Computed properties of BaVO2H (P4/mmm)

This crystal was modelled from SrVO2H (P4/mmm) by replacing Sr by Ba.

HSE06: hybrid DFT (VASP), gave the structure
r2SCAN: meta-GGA DFT (VASP), relaxed for itself
SevenNet-l3i5: machine-learned potential, relaxed for itself
PBEsol: plane-wave DFT (Quantum ESPRESSO), relaxed for itself

Computing times, on virtual CPUs of a shared Intel Xeon server
Method | k-points | One run
HSE06 (VASP) | 3×3×3 | not given
PBEsol (Quantum ESPRESSO) | 8×8×8 | 2 min on 8 CPUs
r2SCAN (VASP) | 8×8×8 | not given
SevenNet-l3i5 | n/a | under 1 s on 1 CPU
PBEsol+DMFT (w2dynamics) | 14×14×14 | not given
One run is the wall time to compute the 10-atom cell from scratch, at fixed geometry with those k-points, plus any analysis of its bands, orbitals and charges, which differs between methods. Semilocal runs correct the energies, forces and stresses of HSE06 (VASP) for a coarse k-mesh, and a single run's time leaves them out. DMFT's k-points and times are for primitive cells, which can have fewer atoms, and one run covers its bands and all the iterations of its loop.

The HSE06 k-mesh is coarse, which can put its gap about 0.05 eV off. The density of states is a broadened average over interpolated bands, and can be 20% or more from the value at the Fermi level itself. Bulk BaVO2H was computed with one antiparallel order, which can lower its symmetry. At its relaxed geometry under PBEsol, the parallel order ends about 15 meV per magnetic atom higher, and no other order was tried. That test may not hold for HSE06, which finds much larger moments.

Property | HSE06 | r2SCAN | SevenNet-l3i5 | PBEsol
Band gap (eV) | 2.35 | 0.47 | n/a | 0.00
Formation energy (eV/atom) | −2.261 | −2.256 | n/a | −2.012
Volume per atom (Å³) | 12.40 | 12.46 | 13.28 | 12.01
Density of states within 0.4 eV of E_F (states/eV per atom) | n/a | n/a | n/a | 0.49

In HSE06 the conduction edge is mainly V d. Dynamical mean-field theory (PBEsol+DMFT in w2dynamics; U = 5.8 eV and J = 0.64 eV on V d; a static U of 8 eV on O p) describes the paramagnet at 600 K. Such results depend on U and J, and some true Mott insulators stay metals. The paramagnet is a metal whose quasiparticles are damped, so its mass enhancement is rough. It has a mass enhancement of 7.4 and unscreened d moments of up to 1.9 μB.

At 0 K, SevenNet-l3i5 finds it unstable, with imaginary vibration at the zone centre (down to 689i cm⁻¹).

The crystal is tetragonal (P4/mmm). Its 10-atom cell in extended XYZ format, in Å:
10
Lattice="-3.9878 0 -3.9002 0 -3.9878 3.9002 -3.9878 0 3.9002" pbc="T T T"
H -1.994 -1.994 0
H -1.994 -1.994 3.9
O -3.988 -1.994 1.95
O -1.994 0 -1.95
O 0 -1.994 1.95
O -1.994 0 1.95
V -1.994 -1.994 1.95
V -5.982 -1.994 1.95
Ba 0 0 0
Ba -3.988 0 0